Crystal record: AgAuI4 (C2/m)

AgAuI4 was built from AgAuBr4 (C2/m) by replacing Br by I.

Structure relaxed by r2SCAN+D3(BJ) in the program VASP. Also run on that structure: SOGGA11 (VASP). Relaxed separately: rev-vdW-DF2 (VASP) and the machine-learned potential PET-MAD-S 1.6+D3(BJ).

Computing times, on virtual CPUs of a shared Intel Xeon server
Method | k-points | One run
r2SCAN+D3(BJ) (VASP) | 6×6×4 | not given
rev-vdW-DF2 (VASP) | 6×6×4 | not given
SOGGA11 (VASP) | 6×6×4 | not given
r2SCAN (GPAW) | 6×6×4 | 2.4 min on 8 CPUs
PET-MAD-S 1.6+D3(BJ) | n/a | under 1 s on 1 CPU
One run is the wall time to compute the 6-atom cell from scratch, at fixed geometry with those k-points, plus any analysis of its bands, orbitals and charges, which differs between methods.

A machine-learned potential finds that this structure, once disturbed, distorts and gains at least 48 meV per atom. The formation energy's elemental references include the I2 molecule. Optical values are for the mean permittivity over polarisations, from direct transitions, broadened by 0.1 eV or more, and lack excitons, local fields and phonons. They have a k-mesh of their own (10×10×6), which can leave them a few per cent off. Free electrons have Gaussian fillings of 0.2 eV here, and an assumed damping of 0.1 eV. In tests on known metals, the reflectance of orange or red light was typically 5 points off, but up to 30 in coloured ones such as copper and gold. In tests on known crystals, the index and extinction at 193 nm were typically 0.1 off, and at times 0.6. SOGGA11 is a GGA of the Minnesota family, which keeps the gradient expansion to second order and was otherwise fitted to molecules.

Property | r2SCAN+D3(BJ) | rev-vdW-DF2 | PET-MAD-S 1.6+D3(BJ) | SOGGA11
Formation energy (eV/atom) | −0.331 | −0.337 | −0.349 | n/a
Volume per atom (Å³) | 37.94 | 37.75 | 38.23 | n/a
Reflectance at 589 nm (%) | 15.2 | 12.4 | n/a | 13.0
Refractive index at 589 nm | 1.42 | 1.37 | n/a | 1.35
Extinction coefficient at 193 nm | 1.68 | 1.34 | n/a | 1.64
Highest TO phonon at Γ (cm⁻¹) | n/a | 169 | 188 | n/a

It has no band gap in r2SCAN+D3(BJ).

At 0 K, rev-vdW-DF2 finds almost no stiffness against one strain.

The crystal is monoclinic (C2/m). Its primitive cell in POSCAR format:
AgAuI4
1.0
4.2033 -3.8282 0.0265
4.2033 3.8282 0.0265
-4.0745 0 7.0469
I Ag Au
4 1 1
Direct
0.2594 0.2594 0.4002
0.7406 0.7406 0.5998
0.2536 0.2536 0.8644
0.7464 0.7464 0.1356
0 0 0
0 0 0.5

Ag has 4 I at 2.84 to 2.89 Å; Au has 4 I at 2.66 to 2.68 Å.